Trigonal BaSn3O6 from first principles

BaSn3O6 was derived from SrNb3O6 (R3m; itself made from BaNb3O6 by substitution) by replacing Sr by Ba, then replacing Nb by Sn.

Structure relaxed by PBEsol in a DFT program. Relaxed separately: the machine-learned potential MACE-MPA-0.

Computing times, on virtual CPUs of a shared Intel Xeon (Granite Rapids) server
Method | k-points | Work | Runs | Total CPU time
PBEsol | 11×11×11 | 5 cells of 10 atoms, relaxed | 52 | 85 min
This crystal was computed as one of a series. A total includes any relaxation, mostly from another method's geometry, and further runs for band edges, spin states, other properties or references, whose cells and meshes can differ.

An atom moved by 0.9 Å as the cell relaxed, so its bonds may not be those that it was built with. A machine-learned potential finds that this structure, once disturbed, distorts and gains at least 275 meV per atom. The density of states is a broadened average over interpolated bands, and can be 20% or more from the value at the Fermi level itself.

{"space_group": "R3m (No. 160, hexagonal axes)", "abc_angstrom": [12.37, 12.37, 3.211], "angles": [90, 90, 120], "sites": [["O", "18c", 0.4548, 0.1279, 0.0135], ["Ba", "3a", 0, 0, 0.9791], ["Sn", "9b", 0.1564, 0.3128, 0.2485]]}

At 0 K, MACE-MPA-0 finds it unstable, with imaginary vibration at the zone centre (down to 156i cm⁻¹).

Property | Method and value
Formation energy (eV/atom) | PBEsol gives −1.492, MACE-MPA-0 gives −1.571
Volume per atom (Å³) | PBEsol gives 14.19, MACE-MPA-0 gives 15.49
Density of states at E_F (states/eV per atom) | PBEsol gives 0.21

It has no band gap in PBEsol.